Relaxed structures: MnHfO3

In MnHfO3, every Mn atom was replaced by Mg or Co. Each began in the structure of MnHfO3, and the atoms and the lattice relaxed within its symmetry.

CoHfO3 (R3c), held on the lattice of MnHfO3, spin-polarized, relaxed in PBE (VASP) (doubtful: the run may have ended in a false, metastable or unconverged electronic or spin state):
{"group": "R3c", "cell": {"a": 5.384, "c": 14.473}, "sites": [["Co", "6a", 0, 0, 0.0006], ["Hf", "6a", 0, 0, 0.3005], ["O", "18b", 0.0121, 0.3108, 0.3994]]}
